Relaxed structures: LaAuInGa2

The outermost plane of Ga on both faces of a (100) film of LaAuInGa2 was replaced by Al, Sn or Tl. The film has 20 atoms in its cell. They relaxed, at the in-plane lattice that an earlier step gave it.

A (100) film of LaAuInGa2, about 9 Å thick ({100} on the underlying tetragonal axes), relaxed in PBEsol (VASP):
20
Lattice="4.4631 0 0 0 11.136 0 0 0 19.5098" pbc="T T F"
In 0 8.226 6.177
Ga 2.232 1.423 6.41
Ga 0 2.832 6.426
La 2.232 5.155 6.683
Au 2.232 9.961 6.708
Ga 0 6.514 8.455
Ga 2.232 8.018 8.454
La 0 0.044 8.576
In 2.232 2.571 8.898
Au 0 4.064 8.93
In 0 8.139 10.612
Au 2.232 9.632 10.579
La 2.232 5.612 10.933
Ga 2.232 0.946 11.054
Ga 0 2.45 11.056
Au 0 4.393 12.802
La 0 10.723 12.826
Ga 0 6.991 13.1
Ga 2.232 8.4 13.083
In 2.232 2.658 13.332

A (100) film of LaAuInGa2, about 9 Å thick ({100} on the underlying tetragonal axes), with Al for the outermost Ga, relaxed in PBEsol (VASP):
20
Lattice="4.4631 0 0 0 11.136 0 0 0 20.1634" pbc="T T F"
In 0 8.154 6.495
Al 2.232 1.272 6.601
Al 0 2.814 6.833
La 2.232 5.397 7.001
Au 2.232 9.877 6.967
Ga 0 6.596 8.9
Ga 2.232 8.077 8.877
La 0 11.091 8.893
In 2.232 2.562 9.026
Au 0 4.104 9.177
Au 2.232 9.672 10.987
In 0 8.13 11.137
Ga 2.232 1.028 11.264
Ga 0 2.509 11.286
La 2.232 5.523 11.271
Au 0 4.309 13.196
La 0 10.965 13.162
Al 2.232 8.382 13.331
Al 0 6.84 13.562
In 2.232 2.586 13.668

A (100) film of LaAuInGa2, about 9 Å thick ({100} on the underlying tetragonal axes), with Sn for the outermost Ga, relaxed in PBEsol (VASP):
20
Lattice="4.4631 0 0 0 11.136 0 0 0 20.1634" pbc="T T F"
Sn 2.232 1.075 6.274
Sn 0 3.009 6.461
In 0 8.113 6.452
La 2.232 5.568 7.004
Au 2.232 9.633 7.025
In 2.232 2.569 8.873
La 0 11.093 8.942
Ga 0 6.648 8.961
Ga 2.232 8.093 9.019
Au 0 4.142 9.129
Au 2.232 9.71 11.035
Ga 0 2.525 11.144
Ga 2.232 1.08 11.202
La 2.232 5.525 11.221
In 0 8.137 11.291
Au 0 4.064 13.138
La 0 0 13.16
In 2.232 2.545 13.711
Sn 2.232 8.577 13.703
Sn 0 6.644 13.89

A (100) film of LaAuInGa2, about 9 Å thick ({100} on the underlying tetragonal axes), with Tl for the outermost Ga, relaxed in PBEsol (VASP):
20
Lattice="4.4631 0 0 0 11.136 0 0 0 20.1634" pbc="T T F"
Tl 2.232 0.997 5.966
Tl 0 3.159 6.204
In 0 8.098 6.421
Au 2.232 9.582 7.038
La 2.232 5.608 7.062
In 2.232 2.546 8.683
La 0 10.958 8.95
Au 0 4.178 9.079
Ga 0 6.712 9.059
Ga 2.232 8.104 9.119
Ga 0 2.536 11.045
Ga 2.232 1.144 11.104
Au 2.232 9.746 11.084
La 2.232 5.39 11.214
In 0 8.114 11.48
La 0 0.04 13.101
Au 0 4.014 13.125
In 2.232 2.53 13.743
Tl 2.232 8.727 13.959
Tl 0 6.565 14.197
